Relaxed structures: Y2O3

Hydrostatic pressure was applied to Y2O3. The atoms and the lattice relaxed at each pressure.

Y2O3 (Pbcn), at 5 GPa, relaxed in r2SCAN:
{"group": "Pbcn", "cell": {"a": 8.233, "b": 5.71, "c": 5.821}, "sites": [["O", "4c", 0, 0.0429, 0.75], ["O", "8d", 0.1489, 0.3914, 0.3961], ["Y", "8d", 0.1156, 0.2472, 0.0287]]}

Y2O3 (Pbcn), at 5 GPa, relaxed in PBEsol:
{"group": "Pbcn", "cell": {"a": 8.185, "b": 5.677, "c": 5.779}, "sites": [["O", "4c", 0, 0.0421, 0.75], ["O", "8d", 0.1485, 0.3911, 0.3964], ["Y", "8d", 0.1158, 0.2472, 0.0286]]}

Y2O3 (Pbcn), at 10 GPa, relaxed in r2SCAN:
{"group": "Pbcn", "cell": {"a": 8.152, "b": 5.662, "c": 5.772}, "sites": [["O", "4c", 0, 0.0436, 0.75], ["O", "8d", 0.1486, 0.3917, 0.3957], ["Y", "8d", 0.1164, 0.247, 0.0293]]}

Y2O3 (Pbcn), at 10 GPa, relaxed in PBEsol:
{"group": "Pbcn", "cell": {"a": 8.105, "b": 5.629, "c": 5.73}, "sites": [["O", "4c", 0, 0.0428, 0.75], ["O", "8d", 0.1482, 0.3914, 0.396], ["Y", "8d", 0.1166, 0.2471, 0.0292]]}

Y2O3 (Pbcn), at 15 GPa, relaxed in r2SCAN:
{"group": "Pbcn", "cell": {"a": 8.077, "b": 5.617, "c": 5.731}, "sites": [["O", "4c", 0, 0.0444, 0.75], ["O", "8d", 0.1483, 0.3921, 0.3952], ["Y", "8d", 0.1172, 0.2468, 0.03]]}

Y2O3 (Pbcn), at 15 GPa, relaxed in PBEsol:
{"group": "Pbcn", "cell": {"a": 8.031, "b": 5.586, "c": 5.688}, "sites": [["O", "4c", 0, 0.0435, 0.75], ["O", "8d", 0.1478, 0.3918, 0.3956], ["Y", "8d", 0.1174, 0.2468, 0.0298]]}

Y2O3 (Pbcn), at 20 GPa, relaxed in r2SCAN:
{"group": "Pbcn", "cell": {"a": 8.007, "b": 5.576, "c": 5.695}, "sites": [["O", "4c", 0, 0.0453, 0.75], ["O", "8d", 0.1479, 0.3927, 0.3947], ["Y", "8d", 0.1179, 0.2465, 0.0307]]}

Y2O3 (Pbcn), at 20 GPa, relaxed in PBEsol:
{"group": "Pbcn", "cell": {"a": 7.962, "b": 5.545, "c": 5.653}, "sites": [["O", "4c", 0, 0.0444, 0.75], ["O", "8d", 0.1474, 0.3924, 0.3951], ["Y", "8d", 0.1182, 0.2465, 0.0305]]}
